Relaxed structures: Nb2AlC

In Nb2AlC, one Al atom in 8 was replaced by Mg, Pd or Bi. All runs used one cell of 32 atoms, in which the atoms and the lattice relaxed.

Nb2AlC (P63/mmc), relaxed in r2SCAN+D3(BJ)-ATM:
{"group": "P6_3/mmc", "cell": {"a": 3.095, "c": 13.913}, "sites": [["Al", "2c", "1/3", "2/3", 0.25], ["C", "2a", 0, 0, 0], ["Nb", "4f", "1/3", "2/3", 0.5896]]}

Nb2AlC (P63/mmc), relaxed in HISS:
{"group": "P6_3/mmc", "cell": {"a": 3.084, "c": 13.847}, "sites": [["Al", "2d", "1/3", "2/3", 0.75], ["C", "2a", 0, 0, 0], ["Nb", "4f", "1/3", "2/3", 0.0887]]}

Mg substituting for Al in Nb2AlC (P63/mmc), 1 in 8, relaxed in r2SCAN:
{"group": "P-6m2", "cell": {"a": 6.212, "c": 14.062}, "sites": [["Al", "1f", "2/3", "1/3", 0.5], ["Al", "3j", 0.0055, 0.5028, 0], ["Al", "3k", 0.1662, 0.3325, 0.5], ["C", "2h", "1/3", "2/3", 0.2519], ["C", "6n", 0.3341, 0.167, 0.2513], ["Mg", "1a", 0, 0, 0], ["Nb", "2g", 0, 0, 0.3403], ["Nb", "2i", "2/3", "1/3", 0.1612], ["Nb", "6n", 0.1677, 0.3353, 0.1641], ["Nb", "6n", 0.5005, 0.0009, 0.3407]]}

Mg substituting for Al in Nb2AlC (P63/mmc), 1 in 8, relaxed in PBEsol:
{"group": "P-6m2", "cell": {"a": 6.186, "c": 13.956}, "sites": [["Al", "1f", "2/3", "1/3", 0.5], ["Al", "3j", 0.005, 0.5025, 0], ["Al", "3k", 0.1661, 0.3322, 0.5], ["C", "2h", "1/3", "2/3", 0.252], ["C", "6n", 0.3341, 0.167, 0.2514], ["Mg", "1a", 0, 0, 0], ["Nb", "2g", 0, 0, 0.3399], ["Nb", "2i", "2/3", "1/3", 0.1619], ["Nb", "6n", 0.1676, 0.3353, 0.1646], ["Nb", "6n", 0.5005, 0.0009, 0.3402]]}

Mg substituting for Al in Nb2AlC (P63/mmc), 1 in 8, relaxed in HSE06:
{"group": "P-6m2", "cell": {"a": 6.187, "c": 13.991}, "sites": [["Al", "1f", "2/3", "1/3", 0.5], ["Al", "3j", 0.0052, 0.5026, 0], ["Al", "3k", 0.1662, 0.3324, 0.5], ["C", "2h", "1/3", "2/3", 0.2519], ["C", "6n", 0.334, 0.167, 0.2514], ["Mg", "1a", 0, 0, 0], ["Nb", "2g", 0, 0, 0.3398], ["Nb", "2i", "2/3", "1/3", 0.1619], ["Nb", "6n", 0.1676, 0.3352, 0.1646], ["Nb", "6n", 0.5005, 0.0009, 0.3402]]}

Mg substituting for Al in Nb2AlC (P63/mmc), 1 in 8, relaxed in HISS:
{"group": "P-6m2", "cell": {"a": 6.165, "c": 13.979}, "sites": [["Al", "1f", "2/3", "1/3", 0.5], ["Al", "3j", 0.005, 0.5025, 0], ["Al", "3k", 0.1663, 0.3325, 0.5], ["C", "2h", "1/3", "2/3", 0.2519], ["C", "6n", 0.3339, 0.1669, 0.2514], ["Mg", "1a", 0, 0, 0], ["Nb", "2g", 0, 0, 0.3398], ["Nb", "2i", "2/3", "1/3", 0.162], ["Nb", "6n", 0.1676, 0.3352, 0.1645], ["Nb", "6n", 0.5004, 0.0008, 0.3402]]}

Pd substituting for Al in Nb2AlC (P63/mmc), 1 in 8, relaxed in r2SCAN:
{"group": "P-6m2", "cell": {"a": 6.225, "c": 13.945}, "sites": [["Al", "1f", "2/3", "1/3", 0.5], ["Al", "3j", 0.5028, 0.0057, 0], ["Al", "3k", 0.1651, 0.3302, 0.5], ["C", "2h", "1/3", "2/3", 0.2488], ["C", "6n", 0.334, 0.167, 0.25], ["Nb", "2g", 0, 0, 0.3383], ["Nb", "2i", "2/3", "1/3", 0.163], ["Nb", "6n", 0.0002, 0.5001, 0.3394], ["Nb", "6n", 0.1666, 0.3331, 0.1623], ["Pd", "1a", 0, 0, 0]]}

Pd substituting for Al in Nb2AlC (P63/mmc), 1 in 8, relaxed in PBEsol:
{"group": "P-6m2", "cell": {"a": 6.197, "c": 13.838}, "sites": [["Al", "1f", "2/3", "1/3", 0.5], ["Al", "3j", 0.5028, 0.0055, 0], ["Al", "3k", 0.1652, 0.3304, 0.5], ["C", "2h", "1/3", "2/3", 0.249], ["C", "6n", 0.3341, 0.167, 0.2499], ["Nb", "2g", 0, 0, 0.3377], ["Nb", "2i", "2/3", "1/3", 0.1631], ["Nb", "6n", 0.0002, 0.5001, 0.3388], ["Nb", "6n", 0.1664, 0.3329, 0.1626], ["Pd", "1a", 0, 0, 0]]}

Pd substituting for Al in Nb2AlC (P63/mmc), 1 in 8, relaxed in HSE06:
{"group": "P-6m2", "cell": {"a": 6.204, "c": 13.873}, "sites": [["Al", "1f", "2/3", "1/3", 0.5], ["Al", "3j", 0.5028, 0.0055, 0], ["Al", "3k", 0.1647, 0.3295, 0.5], ["C", "2h", "1/3", "2/3", 0.249], ["C", "6n", 0.3342, 0.1671, 0.25], ["Nb", "2g", 0, 0, 0.3374], ["Nb", "2i", "2/3", "1/3", 0.1637], ["Nb", "6n", 0.1667, 0.3334, 0.1633], ["Nb", "6n", 0.5, 0, 0.3389], ["Pd", "1a", 0, 0, 0]]}

Pd substituting for Al in Nb2AlC (P63/mmc), 1 in 8, relaxed in HISS:
{"group": "P-6m2", "cell": {"a": 6.178, "c": 13.881}, "sites": [["Al", "1f", "2/3", "1/3", 0.5], ["Al", "3j", 0.5027, 0.0055, 0], ["Al", "3k", 0.1647, 0.3294, 0.5], ["C", "2h", "1/3", "2/3", 0.2489], ["C", "6n", 0.3342, 0.1671, 0.2501], ["Nb", "2g", 0, 0, 0.3374], ["Nb", "2i", "2/3", "1/3", 0.1638], ["Nb", "6n", 0.1667, 0.3335, 0.1634], ["Nb", "6n", 0.5, 0.0001, 0.3391], ["Pd", "1a", 0, 0, 0]]}

Bi substituting for Al in Nb2AlC (P63/mmc), 1 in 8, relaxed in r2SCAN:
{"group": "P-6m2", "cell": {"a": 6.257, "c": 13.968}, "sites": [["Al", "1f", "2/3", "1/3", 0.5], ["Al", "3j", 0.0011, 0.5006, 0], ["Al", "3k", 0.1664, 0.3328, 0.5], ["Bi", "1a", 0, 0, 0], ["C", "2h", "1/3", "2/3", 0.2526], ["C", "6n", 0.3336, 0.1668, 0.2521], ["Nb", "2g", 0, 0, 0.3404], ["Nb", "2i", "2/3", "1/3", 0.1619], ["Nb", "6n", 0.1678, 0.3356, 0.1647], ["Nb", "6n", 0.5004, 0.0009, 0.3401]]}

Bi substituting for Al in Nb2AlC (P63/mmc), 1 in 8, relaxed in PBEsol:
{"group": "P-6m2", "cell": {"a": 6.227, "c": 13.866}, "sites": [["Al", "1f", "2/3", "1/3", 0.5], ["Al", "3j", 0.0002, 0.5001, 0], ["Al", "3k", 0.1664, 0.3329, 0.5], ["Bi", "1a", 0, 0, 0], ["C", "2h", "1/3", "2/3", 0.2527], ["C", "6n", 0.3337, 0.1668, 0.2521], ["Nb", "2g", 0, 0, 0.34], ["Nb", "2i", "2/3", "1/3", 0.1627], ["Nb", "6n", 0.1677, 0.3354, 0.1649], ["Nb", "6n", 0.5004, 0.0008, 0.3397]]}

Bi substituting for Al in Nb2AlC (P63/mmc), 1 in 8, relaxed in r2SCAN+D3(BJ)-ATM:
{"group": "P-6m2", "cell": {"a": 6.236, "c": 13.935}, "sites": [["Al", "1f", "2/3", "1/3", 0.5], ["Al", "3j", 0.0012, 0.5006, 0], ["Al", "3k", 0.1664, 0.3329, 0.5], ["Bi", "1a", 0, 0, 0], ["C", "2h", "1/3", "2/3", 0.2527], ["C", "6n", 0.3336, 0.1668, 0.2521], ["Nb", "2g", 0, 0, 0.3407], ["Nb", "2i", "2/3", "1/3", 0.1617], ["Nb", "6n", 0.1678, 0.3356, 0.1644], ["Nb", "6n", 0.5004, 0.0009, 0.3404]]}

Bi substituting for Al in Nb2AlC (P63/mmc), 1 in 8, relaxed in HSE06:
{"group": "P-6m2", "cell": {"a": 6.243, "c": 13.849}, "sites": [["Al", "1f", "2/3", "1/3", 0.5], ["Al", "3j", 0.5001, 0.0002, 0], ["Al", "3k", 0.1666, 0.3332, 0.5], ["Bi", "1a", 0, 0, 0], ["C", "2h", "1/3", "2/3", 0.2525], ["C", "6n", 0.3336, 0.1668, 0.252], ["Nb", "2g", 0, 0, 0.3397], ["Nb", "2i", "2/3", "1/3", 0.1628], ["Nb", "6n", 0.1676, 0.3352, 0.1652], ["Nb", "6n", 0.5004, 0.0008, 0.3393]]}

Bi substituting for Al in Nb2AlC (P63/mmc), 1 in 8, relaxed in HISS:
{"group": "P-6m2", "cell": {"a": 6.222, "c": 13.834}, "sites": [["Al", "1f", "2/3", "1/3", 0.5], ["Al", "3j", 0.5001, 0.0003, 0], ["Al", "3k", 0.1665, 0.3331, 0.5], ["Bi", "1a", 0, 0, 0], ["C", "2h", "1/3", "2/3", 0.2523], ["C", "6n", 0.3335, 0.1668, 0.252], ["Nb", "2g", 0, 0, 0.3396], ["Nb", "2i", "2/3", "1/3", 0.1627], ["Nb", "6n", 0.1675, 0.3351, 0.1651], ["Nb", "6n", 0.5004, 0.0008, 0.3391]]}
